Crystal record: KInSi (P-6m2)

This crystal was modelled from KGaSi (P-6m2) by replacing Ga by In.

VASP relaxed the cell in r2SCAN, with PBE PAW potentials (Si, K_sv, In_d), a 450 eV cutoff, Gaussian smearing of 0.1 eV. That geometry also served for the hybrid HSE06 (VASP) and RPA@r2SCAN (VASP). A copy was also relaxed with PBEsol (Quantum ESPRESSO).

Computing times, on virtual CPUs of a shared Intel Xeon server
Method | k-points | One run
r2SCAN (VASP) | 11×11×7 | not given
PBEsol (Quantum ESPRESSO) | 11×11×7 | 2.4 min on 1 CPU
r2SCAN+D4 (VASP) | 11×11×7 | not given
HSE06 (VASP) | 10×10×6 | not given
RPA@r2SCAN (VASP) | n/a | not given
One run is the wall time to compute the 3-atom cell from scratch, at fixed geometry with those k-points, plus any analysis of its bands, orbitals and charges, which differs between methods. HSE06 (VASP) takes its exact exchange from every second k-point along each axis. The RPA's time for a cell covers about twenty starts of its program, on the primitive cell and several k-meshes, which count as one run.

The HSE06 k-mesh misses a band edge, which was reached by a step of 0.21 eV along the r2SCAN bands. The RPA's numerical error is about 5 meV per atom in a crystal with a clear gap and 15 in one without, or at times three times that, so it doesn't resolve smaller differences.

Property | Method and value
Band gap (eV) | r2SCAN gives 0.20, HSE06 gives 0.38, PBEsol gives 0.06
Formation energy (eV/atom) | r2SCAN gives −0.107, PBEsol gives −0.010, RPA@r2SCAN gives −0.018
Volume per atom (Å³) | r2SCAN gives 31.52, PBEsol gives 30.75
Bulk modulus (GPa) | PBEsol gives 29
Shear modulus (GPa) | PBEsol gives 19
Debye temperature from elasticity (K) | PBEsol gives 253
Highest TO phonon at Γ (cm⁻¹) | PBEsol gives 321

GAM in the program VASP disagrees on the formation energy, giving 0.181 eV/atom.

At 0 K, r2SCAN finds no imaginary vibration at the zone centre.

The crystal is hexagonal, P-6m2 (No. 187), with a = 4.455 Å, c = 5.501 Å. Its sites are Si 1f (2/3, 1/3, 1/2); K 1a (0, 0, 0); In 1d (1/3, 2/3, 1/2).